Relaxed structures: ZnS

One point defect at a time was put into ZnS: S vacancy (site 4 of 5); Zn vacancy (site 5 of 5). The perfect cell has 30 atoms. Its lattice was held, and the atoms relaxed.

A neutral S vacancy (site 4 of 5) in ZnS (Cm), 30-atom cell, relaxed in PBE (VASP):
29
Lattice="-5.7728 -3.3329 0 5.7728 -3.3329 0 1.9243 1.111 15.7391" pbc="T T T"
S 1.964 -5.503 0.754
S 0.045 -2.196 0.769
S 3.914 -2.213 0.754
Zn 1.908 -5.544 3.136
Zn 3.85 -2.241 3.136
Zn 0.012 -2.215 3.153
S -1.933 -3.338 3.927
S 1.922 -3.343 3.993
S 5.763 -3.33 3.993
Zn -1.927 -3.334 6.281
Zn 1.872 -3.409 6.386
Zn 5.68 -3.34 6.386
S 1.889 -1.131 7.084
S -0.092 -4.446 7.228
S -1.972 -1.19 7.228
Zn 1.589 -1.304 9.362
Zn -0.324 -4.166 9.677
Zn -1.846 -1.531 9.677
S 1.929 -3.419 10.244
S 5.701 -3.285 10.244
Zn -1.755 -3.235 12.163
Zn 2.014 -3.271 12.597
Zn 0.098 0.047 12.597
S -3.688 -2.205 13.267
S 0.066 -2.184 13.339
S 3.943 -2.091 13.267
Zn -3.765 -2.212 15.651
Zn 0.031 -2.204 15.711
Zn 3.899 -2.154 15.651

A neutral Zn vacancy (site 5 of 5) in ZnS (Cm), 30-atom cell, spin-polarized, relaxed in PBE (VASP):
29
Lattice="-5.7728 -3.3329 0 5.7728 -3.3329 0 1.9243 1.111 15.7391" pbc="T T T"
Zn -1.924 -3.333 0.029
Zn 1.924 -3.333 0.029
S -3.857 -2.227 0.764
S 0.001 -2.212 0.764
S 3.857 -2.227 0.764
Zn -3.843 -2.219 3.076
Zn 0.003 -2.224 3.076
Zn 3.848 -2.219 3.076
S -1.923 -3.332 3.928
S 1.926 -3.332 3.928
S 0.002 0.001 3.922
Zn -1.924 -3.333 6.282
Zn 1.925 -3.333 6.282
Zn 0 0 6.273
S 0 -4.445 7.082
S -1.923 -1.11 7.082
S 1.924 -1.111 7.082
Zn 0 -4.447 9.458
Zn -1.929 -1.114 9.458
Zn 1.921 -1.109 9.458
S -1.925 -3.335 10.245
S 1.922 -3.333 10.245
S -0.003 -0.002 10.246
Zn 1.923 -3.387 12.639
Zn -1.972 -3.307 12.639
Zn 0.048 0.028 12.64
S -3.848 -2.222 13.438
S -0.001 -2.222 13.384
S 3.848 -2.222 13.384
